Relaxed structures: CuO2

In CuO2, every Cu atom was replaced by Mn, Fe, Ag or Au. Each began in the structure of CuO2, and the atoms and the lattice relaxed within its symmetry.

CuO2 (Fd-3m), spin-polarized, unstable to distortion according to a learned potential, relaxed in PBE (VASP):
{"group": "Fd-3m", "origin": 2, "cell": {"a": 8.277}, "sites": [["Cu", "16d", 0, 0, 0.5], ["O", "32e", 0.016, 0.016, 0.734]]}

MnO2 (Fd-3m), spin-polarized, relaxed in PBE (VASP):
{"group": "Fd-3m", "origin": 2, "cell": {"a": 8.132}, "sites": [["Mn", "16d", 0, 0, 0.5], ["O", "32e", 0.0145, 0.0145, 0.7355]]}

FeO2 (Fd-3m), spin-polarized, unstable to distortion according to a learned potential, relaxed in PBE (VASP):
{"group": "Fd-3m", "origin": 2, "cell": {"a": 7.986}, "sites": [["Fe", "16d", 0, 0, 0.5], ["O", "32e", 0.0134, 0.0134, 0.7366]]}

AgO2 (Fd-3m), unstable to distortion according to a learned potential, relaxed in PBE (VASP):
{"group": "Fd-3m", "origin": 2, "cell": {"a": 9.112}, "sites": [["Ag", "16d", 0, 0, 0.5], ["O", "32e", 0.0206, 0.0206, 0.7294]]}

AuO2 (Fd-3m), unstable to distortion according to a learned potential, relaxed in PBE (VASP):
{"group": "Fd-3m", "origin": 2, "cell": {"a": 9.297}, "sites": [["Au", "16d", 0, 0, 0.5], ["O", "32e", 0.0243, 0.0243, 0.7257]]}

AgO2 (Fd-3m), held on the lattice of CuO2, relaxed in PBE (VASP):
{"group": "Fd-3m", "origin": 2, "cell": {"a": 8.277}, "sites": [["Ag", "16d", 0, 0, 0.5], ["O", "32e", 0.0001, 0.0001, 0.2499]]}
